Crystal record: GaAl6P2As5 (Imm2)

The starting structure is that of AlAs (F-43m), with 2/7 of the As replaced by P and 1/7 of the Al replaced by Ga in one ordered arrangement.

How was it computed?
r2SCAN: meta-GGA DFT (VASP), gave the structure
HSE06: hybrid DFT (VASP), at the r2SCAN geometry
PBEsol: plane-wave DFT (VASP), relaxed for itself

Computing times, on virtual CPUs of a shared Intel Xeon server
Method | k-points | One run
r2SCAN (VASP) | 6×6×6 | 4 min on 8 CPUs
PBEsol (VASP) | 6×6×6 | 2.9 min on 4 CPUs
LAK (VASP) | 6×6×6 | 51 min on 2 CPUs
HSE06 (VASP) | 4×4×4 | 18 min on 16 CPUs
One run is the wall time to compute the 14-atom cell from scratch, at fixed geometry with those k-points, plus any analysis of its bands, orbitals and charges, which differs between methods.

The formation energy's elemental references include orthorhombic P.

Where are the atoms?
data_GaAl6P2As5
_symmetry_space_group_name_H-M 'Imm2'
_symmetry_Int_Tables_number 44
_cell_length_a 3.973
_cell_length_b 3.974
_cell_length_c 39.263
_cell_angle_alpha 90
_cell_angle_beta 90
_cell_angle_gamma 90
loop_
_atom_site_label
_atom_site_fract_x
_atom_site_fract_y
_atom_site_fract_z
Al1 0 0 0.9977
Al2 0 0 0.5706
Al3 0 0 0.1436
Al4 0 0 0.7165
Al5 0 0 0.2894
Al6 0 0 0.8572
P1 0.5 0 0.3233
P2 0 0.5 0.3909
Ga1 0 0 0.4249
As1 0.5 0 0.0342
As2 0 0.5 0.1071
As3 0.5 0 0.1801
As4 0 0.5 0.253
As5 0.5 0 0.4614

Ga has 2 As at 2.45 and 2 P at 2.39 Å.

What does the calculation predict?
Band gap (eV): r2SCAN gives 1.76, HSE06 gives 2.10, PBEsol gives 1.30
Formation energy (eV/atom): r2SCAN gives −0.629, PBEsol gives −0.446
Volume per atom (Å³): r2SCAN gives 22.14, PBEsol gives 22.16
Harmonic-mean hole mass (m_e): r2SCAN gives 0.31, PBEsol gives 0.27

In r2SCAN the gap is nearly direct; the valence edge is mainly As p.

What is known of its stability?
At 0 K, the machine-learned potential PET-OMAD-S finds no imaginary vibration in a supercell of 56 atoms.